Relaxed structures: V5Ge

Films of V5Ge with (100) faces were cut to different thicknesses. Each has the bulk's composition, and bare surfaces. The in-plane lattice was held at the bulk's, and all atoms relaxed.

V5Ge (Cmmm), relaxed in r2SCAN+D3(BJ)-ATM+SOC:
{"group": "Cmmm", "cell": {"a": 4.117, "b": 12.262, "c": 3.134}, "sites": [["Ge", "2c", 0, 0.5, 0.5], ["V", "2a", 0, 0, 0], ["V", "4i", 0, 0.3273, 0], ["V", "4j", 0, 0.1608, 0.5]]}

The (100) surface of V5Ge (Cmmm), 4.1 Å film, relaxed in r2SCAN:
12
Lattice="12.3008 0 0 0 3.1452 0 0 0 15.0584" pbc="T T F"
V 6.15 0 6.371
V 2.108 0 6.631
V 10.193 0 6.631
Ge 0 1.573 6.577
V 4.248 1.573 6.652
V 8.053 1.573 6.652
V 4.042 0 8.427
V 8.258 0 8.427
V 1.903 1.573 8.406
V 10.398 1.573 8.406
Ge 6.15 1.573 8.482
V 0 0 8.688

The (100) surface of V5Ge (Cmmm), 4.1 Å film, relaxed in PBEsol:
12
Lattice="12.2394 0 0 0 3.1056 0 0 0 15.0584" pbc="T T F"
V 6.12 0 6.391
V 2.11 0 6.623
V 10.129 0 6.623
Ge 0 1.553 6.561
V 4.223 1.553 6.655
V 8.016 1.553 6.655
V 4.009 0 8.435
V 8.23 0 8.435
V 1.897 1.553 8.404
V 10.343 1.553 8.404
Ge 6.12 1.553 8.497
V 0 0 8.667

The (100) surface of V5Ge (Cmmm), 4.1 Å film, relaxed in r2SCAN+D3(BJ)-ATM+SOC:
12
Lattice="12.2612 0 0 0 3.1337 0 0 0 15.0584" pbc="T T F"
V 6.131 0 6.373
V 2.106 0 6.616
V 10.155 0 6.616
Ge 0 1.567 6.573
V 4.228 1.567 6.656
V 8.033 1.567 6.656
V 4.025 0 8.443
V 8.237 0 8.443
V 1.902 1.567 8.403
V 10.359 1.567 8.403
Ge 6.131 1.567 8.485
V 0 0 8.685

The (100) surface of V5Ge (Cmmm), 6.2 Å film, relaxed in r2SCAN:
18
Lattice="12.3008 0 0 0 3.1452 0 0 0 17.1167" pbc="T T F"
V 6.15 0 6.463
Ge 0 1.573 6.512
V 2.157 0 6.583
V 10.144 0 6.583
V 4.223 1.573 6.557
V 8.078 1.573 6.557
V 0 0 8.558
V 4.12 0 8.558
V 8.181 0 8.558
V 2.021 1.573 8.558
Ge 6.15 1.573 8.558
V 10.28 1.573 8.558
V 2.157 0 10.533
V 10.144 0 10.533
Ge 0 1.573 10.604
V 4.223 1.573 10.56
V 8.078 1.573 10.56
V 6.15 0 10.654

The (100) surface of V5Ge (Cmmm), 6.2 Å film, relaxed in PBEsol:
18
Lattice="12.2394 0 0 0 3.1056 0 0 0 17.1167" pbc="T T F"
V 6.12 0 6.462
Ge 0 1.553 6.516
V 2.166 0 6.583
V 10.074 0 6.583
V 4.2 1.553 6.56
V 8.039 1.553 6.56
V 0 0 8.558
V 4.09 0 8.558
V 8.15 0 8.558
V 2.02 1.553 8.558
Ge 6.12 1.553 8.558
V 10.219 1.553 8.558
V 2.166 0 10.533
V 10.074 0 10.533
Ge 0 1.553 10.601
V 4.2 1.553 10.557
V 8.039 1.553 10.557
V 6.12 0 10.655

The (100) surface of V5Ge (Cmmm), 6.2 Å film, relaxed in r2SCAN+D3(BJ)-ATM+SOC:
18
Lattice="12.2612 0 0 0 3.1337 0 0 0 17.1167" pbc="T T F"
V 6.131 0 6.464
Ge 0 1.567 6.515
V 2.152 0 6.581
V 10.109 0 6.581
V 4.208 1.567 6.558
V 8.053 1.567 6.558
V 0 0 8.558
V 4.104 0 8.558
V 8.157 0 8.558
V 2.015 1.567 8.558
Ge 6.131 1.567 8.558
V 10.246 1.567 8.558
V 2.152 0 10.536
V 10.109 0 10.536
Ge 0 1.567 10.602
V 4.208 1.567 10.559
V 8.053 1.567 10.559
V 6.131 0 10.653

The (100) surface of V5Ge (Cmmm), 8.2 Å film, relaxed in r2SCAN:
24
Lattice="12.3008 0 0 0 3.1452 0 0 0 19.1751" pbc="T T F"
V 6.15 0 6.476
V 2.156 0 6.611
V 10.145 0 6.611
Ge 0 1.573 6.554
V 4.225 1.573 6.572
V 8.076 1.573 6.572
V 4.074 0 8.505
V 8.227 0 8.505
V 1.992 1.573 8.521
Ge 6.15 1.573 8.535
V 10.309 1.573 8.521
V 0 0 8.614
V 6.15 0 10.561
Ge 0 1.573 10.64
V 2.077 0 10.67
V 10.224 0 10.67
V 4.159 1.573 10.654
V 8.142 1.573 10.654
V 3.994 0 12.564
V 8.307 0 12.564
V 1.926 1.573 12.603
Ge 6.15 1.573 12.621
V 10.375 1.573 12.603
V 0 0 12.699

The (100) surface of V5Ge (Cmmm), 8.2 Å film, relaxed in PBEsol:
24
Lattice="12.2394 0 0 0 3.1056 0 0 0 19.1751" pbc="T T F"
V 6.12 0 6.494
Ge 0 1.553 6.549
V 2.165 0 6.61
V 10.074 0 6.61
V 4.199 1.553 6.585
V 8.04 1.553 6.585
V 4.049 0 8.527
V 8.19 0 8.527
V 1.991 1.553 8.52
Ge 6.12 1.553 8.547
V 10.248 1.553 8.52
V 0 0 8.605
V 2.07 0 10.648
V 6.12 0 10.57
V 10.169 0 10.648
Ge 0 1.553 10.628
V 4.128 1.553 10.655
V 8.111 1.553 10.655
V 3.954 0 12.565
V 8.285 0 12.565
V 1.92 1.553 12.59
Ge 6.12 1.553 12.627
V 10.319 1.553 12.59
V 0 0 12.681

The (100) surface of V5Ge (Cmmm), 8.2 Å film, relaxed in r2SCAN+D3(BJ)-ATM+SOC:
24
Lattice="12.2612 0 0 0 3.1337 0 0 0 19.1751" pbc="T T F"
V 6.131 0 6.482
V 2.151 0 6.611
V 10.11 0 6.611
Ge 0 1.567 6.555
V 4.21 1.567 6.579
V 8.051 1.567 6.579
V 4.06 0 8.515
V 8.201 0 8.515
V 1.986 1.567 8.524
Ge 6.131 1.567 8.54
V 10.275 1.567 8.524
V 0 0 8.613
V 6.131 0 10.562
Ge 0 1.567 10.635
V 2.071 0 10.66
V 10.19 0 10.66
V 4.145 1.567 10.651
V 8.117 1.567 10.651
V 3.979 0 12.564
V 8.282 0 12.564
V 1.921 1.567 12.596
Ge 6.131 1.567 12.62
V 10.341 1.567 12.596
V 0 0 12.693

The (100) surface of V5Ge (Cmmm), 10.3 Å film, relaxed in r2SCAN:
30
Lattice="12.3008 0 0 0 3.1452 0 0 0 21.2334" pbc="T T F"
V 6.15 0 6.493
Ge 0 1.573 6.539
V 2.161 0 6.581
V 10.14 0 6.581
V 4.226 1.573 6.567
V 8.075 1.573 6.567
V 4.075 0 8.525
V 8.225 0 8.525
V 1.994 1.573 8.503
V 10.307 1.573 8.503
V 0 0 8.605
Ge 6.15 1.573 8.569
V 2.105 0 10.617
V 6.15 0 10.617
V 10.196 0 10.617
Ge 0 1.573 10.617
V 4.169 1.573 10.617
V 8.131 1.573 10.617
V 0 0 12.628
V 4.075 0 12.709
V 8.225 0 12.709
V 1.994 1.573 12.73
Ge 6.15 1.573 12.664
V 10.307 1.573 12.73
V 2.161 0 14.652
V 6.15 0 14.741
V 10.14 0 14.652
Ge 0 1.573 14.694
V 4.226 1.573 14.667
V 8.075 1.573 14.667

The (100) surface of V5Ge (Cmmm), 10.3 Å film, relaxed in PBEsol:
30
Lattice="12.2394 0 0 0 3.1056 0 0 0 21.2334" pbc="T T F"
V 6.12 0 6.505
Ge 0 1.553 6.547
V 2.169 0 6.584
V 10.071 0 6.584
V 4.198 1.553 6.572
V 8.041 1.553 6.572
V 4.045 0 8.541
V 8.195 0 8.541
V 1.995 1.553 8.512
V 10.245 1.553 8.512
V 0 0 8.611
Ge 6.12 1.553 8.574
V 2.105 0 10.617
V 6.12 0 10.617
V 10.134 0 10.617
Ge 0 1.553 10.617
V 4.145 1.553 10.617
V 8.095 1.553 10.617
V 0 0 12.622
V 4.045 0 12.693
V 8.195 0 12.693
V 1.995 1.553 12.722
Ge 6.12 1.553 12.659
V 10.245 1.553 12.722
V 2.169 0 14.649
V 10.071 0 14.649
V 6.12 0 14.728
Ge 0 1.553 14.686
V 4.198 1.553 14.662
V 8.041 1.553 14.662

The (100) surface of V5Ge (Cmmm), 10.3 Å film, relaxed in r2SCAN+D3(BJ)-ATM+SOC:
30
Lattice="12.2612 0 0 0 3.1337 0 0 0 21.2334" pbc="T T F"
V 6.131 0 6.497
Ge 0 1.567 6.546
V 2.156 0 6.584
V 10.105 0 6.584
V 4.21 1.567 6.575
V 8.051 1.567 6.575
V 4.06 0 8.536
V 8.202 0 8.536
V 1.988 1.567 8.512
V 10.273 1.567 8.512
V 0 0 8.61
Ge 6.131 1.567 8.573
V 2.1 0 10.617
V 6.131 0 10.617
V 10.161 0 10.617
Ge 0 1.567 10.617
V 4.156 1.567 10.617
V 8.105 1.567 10.617
V 0 0 12.624
V 4.06 0 12.698
V 8.202 0 12.698
V 1.988 1.567 12.721
Ge 6.131 1.567 12.66
V 10.273 1.567 12.721
V 2.156 0 14.649
V 10.105 0 14.649
V 6.131 0 14.736
Ge 0 1.567 14.687
V 4.21 1.567 14.659
V 8.051 1.567 14.659
